Computed properties of U4N4I3Cl (I4mm)

This crystal was modelled from UNCl (P4/nmm) by replacing 75% of the Cl by I in an ordered pattern.

How was it computed?
PBEsol: plane-wave DFT (VASP), gave the structure
SevenNet-l3i5: machine-learned potential, relaxed for itself

Computing times, on virtual CPUs of a shared Intel Xeon server
Method | k-points | One run
PBEsol (VASP) | 7×7×7 | 5.6 min on 16 CPUs
SevenNet-l3i5 | n/a | under 1 s on 1 CPU
One run is the wall time to compute the 12-atom cell from scratch, at fixed geometry with those k-points, plus any analysis of its bands, orbitals and charges, which differs between methods.

An atom moved by 0.8 Å as the cell relaxed, so its bonds may not be those that it was built with. The cell's proportions changed by 34% as it relaxed. The formation energy's elemental references include the I2 molecule. In compounds of U, Np and Pu the orbital moment opposes the spin and is usually the larger, so a spin moment doesn't compare with a measured moment. A false metallic state tends to favour parallel spins. Real UO2, for one, is an antiferromagnet, and NpO2 and PuO2 have no ordered moment. Spin-orbit coupling is left out of the properties listed below, though it is strong in a 5f shell. PBEsol: Without a Hubbard U, the 5f levels lie too near the Fermi level, and PBEsol's volumes for magnetic 5f compounds are typically 4 to 5% below the measured ones. Bulk U4N4I3Cl was computed with parallel spins. At its relaxed geometry under PBEsol, one antiparallel start ends about 220 meV per magnetic atom higher, and no other order was tried.

Where are the atoms?
data_U4N4I3Cl
_symmetry_space_group_name_H-M 'I4mm'
_symmetry_Int_Tables_number 107
_cell_length_a 5.393
_cell_length_b 5.393
_cell_length_c 18.68
_cell_angle_alpha 90
_cell_angle_beta 90
_cell_angle_gamma 90
loop_
_atom_site_label
_atom_site_fract_x
_atom_site_fract_y
_atom_site_fract_z
N1 0.2495 0.2495 0.2516
I1 0 0.5 0.0876
I2 0 0 0.4179
Cl1 0 0 0.8932
U1 0 0.5 0.3131
U2 0 0 0.6904
U3 0 0 0.1905

What is known of its stability?
At 0 K, SevenNet-l3i5 finds almost no stiffness against one strain.

What does the calculation predict?
Formation energy (eV/atom): PBEsol gives −1.468, SevenNet-l3i5 gives −1.462
Spin moment per atom (μB): PBEsol gives 0.67
Volume per atom (Å³): PBEsol gives 22.63, SevenNet-l3i5 gives 25.32